Monoclinic Na2LaBiSe2S2 from first principles

This crystal was modelled from Rb2LaBiS4 (P2/m) by replacing Rb by Na, then replacing 50% of the S by Se in an ordered pattern.

How was it computed?
We optimised the atoms and lattice with plane-wave r2SCAN, keeping the symmetry. We then ran the hybrid HSE06 on the result. For comparison we relaxed it with PBEsol.

Computing times, on virtual CPUs of a shared AMD EPYC server
Method | k-points | One run
r2SCAN | 4×7×4 | 58 s on 1 CPU
PBEsol | 4×7×4 | 39 s on 1 CPU
r2SCAN+D4 | 4×7×4 | 32 s on 1 CPU
HSE06 | 2×4×2 | 44 s on 1 CPU
DD-r2SCANH | 2×4×2 | 58 s on 1 CPU
One run is the wall time to compute the 8-atom cell from scratch, at fixed geometry with those k-points, plus any analysis of its bands, orbitals and charges, which differs between methods. One run of DD-r2SCANH leaves out the run for its permittivity.

Spin-orbit coupling is left out of the properties listed below, though the crystal holds Bi. The formation energy's elemental references include the S8 molecule.

Where are the atoms?
The crystal is monoclinic (P2/m). Its primitive cell in extended XYZ format, in Å:
8
Lattice="-2.4237 0 6.8611 0 -4.2194 0 7.2587 0 0.0419" pbc="T T T"
Se 4.828 0 1.768
Se 0.007 0 5.135
S 1.348 -2.11 1.806
S 3.487 -2.11 5.097
Na 0 0 0
Na -1.212 -2.11 3.431
La 3.629 -2.11 0.021
Bi 2.417 0 3.451

What does the calculation predict?
Property | Method and value
Band gap (eV) | r2SCAN gives 1.94, HSE06 gives 2.22, PBEsol gives 1.57
Formation energy (eV/atom) | r2SCAN gives −1.459, PBEsol gives −1.253
Volume per atom (Å³) | r2SCAN gives 26.32, PBEsol gives 25.67
Bulk modulus (GPa) | PBEsol gives 39

In r2SCAN the gap is indirect; the valence edge is mainly Se p and S p.

What is known of its stability?
At 0 K, r2SCAN finds it unstable, with imaginary vibration at the zone centre (down to 31i cm⁻¹), though PBEsol finds no imaginary vibration at the zone centre. Its r2SCAN energy of mixing from Na2LaBiS4 and Na2LaBiSe4 in the P2/m structure is +21 meV/atom.